Relaxed structures: CdCN2

In CdCN2, one Cd atom in 8 was replaced by Mo or Sn. All runs used one cell of 32 atoms, in which the atoms and the lattice relaxed.

Mo substituting for Cd in CdCN2 (R-3m), 1 in 8, spin-polarized, relaxed in r2SCAN:
{"group": "R-3m", "cell": {"a": 7.029, "c": 29.2}, "sites": [["C", "6c", 0, 0, 0.2518], ["C", "18h", 0.0152, 0.5076, 0.7498], ["Cd", "3b", 0, 0, 0.5], ["Cd", "9d", 0, 0.5, 0.5], ["Cd", "9e", 0, 0.5, 0], ["Mo", "3a", 0, 0, 0], ["N", "6c", 0, 0, 0.21], ["N", "6c", 0, 0, 0.2943], ["N", "18h", 0.0004, 0.5002, 0.7916], ["N", "18h", 0.029, 0.5145, 0.7076]]}

Mo substituting for Cd in CdCN2 (R-3m), 1 in 8, spin-polarized, relaxed in PBEsol:
{"group": "R-3m", "cell": {"a": 6.961, "c": 29.185}, "sites": [["C", "6c", 0, 0, 0.2529], ["C", "18h", 0.0167, 0.5084, 0.7501], ["Cd", "3b", 0, 0, 0.5], ["Cd", "9d", 0, 0.5, 0.5], ["Cd", "9e", 0, 0.5, 0], ["Mo", "3a", 0, 0, 0], ["N", "6c", 0, 0, 0.211], ["N", "6c", 0, 0, 0.2958], ["N", "18h", 0.0007, 0.5004, 0.7922], ["N", "18h", 0.0343, 0.5171, 0.7078]]}

Mo substituting for Cd in CdCN2 (R-3m), 1 in 8, spin-polarized, relaxed in r2SCAN+D3(BJ):
{"group": "R-3m", "cell": {"a": 6.974, "c": 29.235}, "sites": [["C", "6c", 0, 0, 0.2518], ["C", "18h", 0.0142, 0.5071, 0.7498], ["Cd", "3b", 0, 0, 0.5], ["Cd", "9d", 0, 0.5, 0.5], ["Cd", "9e", 0, 0.5, 0], ["Mo", "3a", 0, 0, 0], ["N", "6c", 0, 0, 0.2101], ["N", "6c", 0, 0, 0.2942], ["N", "18h", 0, 0.5, 0.7916], ["N", "18h", 0.0284, 0.5142, 0.7078]]}

Sn substituting for Cd in CdCN2 (R-3m), 1 in 8, relaxed in r2SCAN:
{"group": "R-3m", "cell": {"a": 7.169, "c": 29.218}, "sites": [["C", "6c", 0, 0, 0.25], ["C", "18h", 0.0112, 0.5056, 0.249], ["Cd", "3b", 0, 0, 0.5], ["Cd", "9d", 0, 0.5, 0.5], ["Cd", "9e", 0, 0.5, 0], ["N", "6c", 0, 0, 0.2079], ["N", "6c", 0, 0, 0.292], ["N", "18h", 0.0003, 0.5002, 0.207], ["N", "18h", 0.0181, 0.509, 0.291], ["Sn", "3a", 0, 0, 0]]}

Sn substituting for Cd in CdCN2 (R-3m), 1 in 8, relaxed in PBEsol:
{"group": "R-3m", "cell": {"a": 7.123, "c": 29.141}, "sites": [["C", "6c", 0, 0, 0.25], ["C", "18h", 0.0114, 0.5057, 0.249], ["Cd", "3b", 0, 0, 0.5], ["Cd", "9d", 0, 0.5, 0.5], ["Cd", "9e", 0, 0.5, 0], ["N", "6c", 0, 0, 0.2077], ["N", "6c", 0, 0, 0.2924], ["N", "18h", 0.0004, 0.5002, 0.2067], ["N", "18h", 0.0181, 0.5091, 0.2913], ["Sn", "3a", 0, 0, 0]]}

Sn substituting for Cd in CdCN2 (R-3m), 1 in 8, relaxed in r2SCAN+D3(BJ):
{"group": "R-3m", "cell": {"a": 7.125, "c": 29.217}, "sites": [["C", "6c", 0, 0, 0.25], ["C", "18h", 0.011, 0.5055, 0.249], ["Cd", "3b", 0, 0, 0.5], ["Cd", "9d", 0, 0.5, 0.5], ["Cd", "9e", 0, 0.5, 0], ["N", "6c", 0, 0, 0.208], ["N", "6c", 0, 0, 0.2921], ["N", "18h", 0.0001, 0.5001, 0.207], ["N", "18h", 0.0178, 0.5089, 0.291], ["Sn", "3a", 0, 0, 0]]}
